Zr2WAg (P4/mmm)

This crystal was modelled from Zr2MoAg (P4/mmm) by replacing Mo by W.

How was it computed?
We optimised the atoms and lattice with plane-wave r2SCAN in VASP, keeping the symmetry. We then ran the hybrid HSE06 (VASP) and RPA@r2SCAN (VASP) on the result. For comparison we relaxed it with PBEsol (GPAW).

Computing times, on virtual CPUs of a shared Intel Xeon server
Method | k-points | One run
r2SCAN (VASP) | 11×11×6 | not given
r2SCAN (GPAW) | 11×11×6 | 1.8 min on 6 CPUs
PBEsol (GPAW) | 11×11×6 | 87 s on 2 CPUs
LAK (VASP) | 11×11×6 | not given
HSE06 (VASP) | 10×10×6 | not given
RPA@r2SCAN (VASP) | n/a | not given
One run is the wall time to compute the 4-atom cell from scratch, at fixed geometry with those k-points, plus any analysis of its bands, orbitals and charges, which differs between methods. HSE06 (VASP) takes its exact exchange from every second k-point along each axis. The RPA's time for a cell covers about twenty starts of its program, on the primitive cell and several k-meshes, which count as one run.

The RPA's numerical error is about 5 meV per atom in a crystal with a clear gap and 15 in one without, or at times three times that, so it doesn't resolve smaller differences. The Fermi velocity is from interpolated bands, which at times puts it 10 to 20% too low. HSE06 tends to make a metal's bands too wide and its moments too large, so a GGA is often nearer to measurement. The density of states is a broadened average over interpolated bands, and can be 20% or more from the value at the Fermi level itself.

Where are the atoms?
The crystal is tetragonal (P4/mmm). Its primitive cell in POSCAR format:
Zr2WAg
1.0
3.3823 0 0
0 3.3823 0
0 0 6.8557
Zr W Ag
2 1 1
Direct
0 0 0.2302
0 0 0.7698
0.5 0.5 0
0.5 0.5 0.5

What does the calculation predict?
Property | r2SCAN | HSE06 | PBEsol | RPA@r2SCAN
Formation energy (eV/atom) | 0.011 | n/a | −0.025 | 0.043
Volume per atom (Å³) | 19.61 | n/a | 18.90 | n/a
Density of states at E_F (states/eV per atom) | 0.83 | 0.59 | 0.88 | n/a
Mean Fermi velocity (10⁵ m/s) | 4.0 | 5.5 | 3.8 | n/a

It has no band gap in r2SCAN, and the states at the Fermi level are mainly Zr d and W d. It has none in HSE06 either. The force field EAM has no result, as it relaxes the crystal to another structure.

What is known of its stability?
At 0 K, N12 in the program VASP finds no imaginary vibration at the zone centre.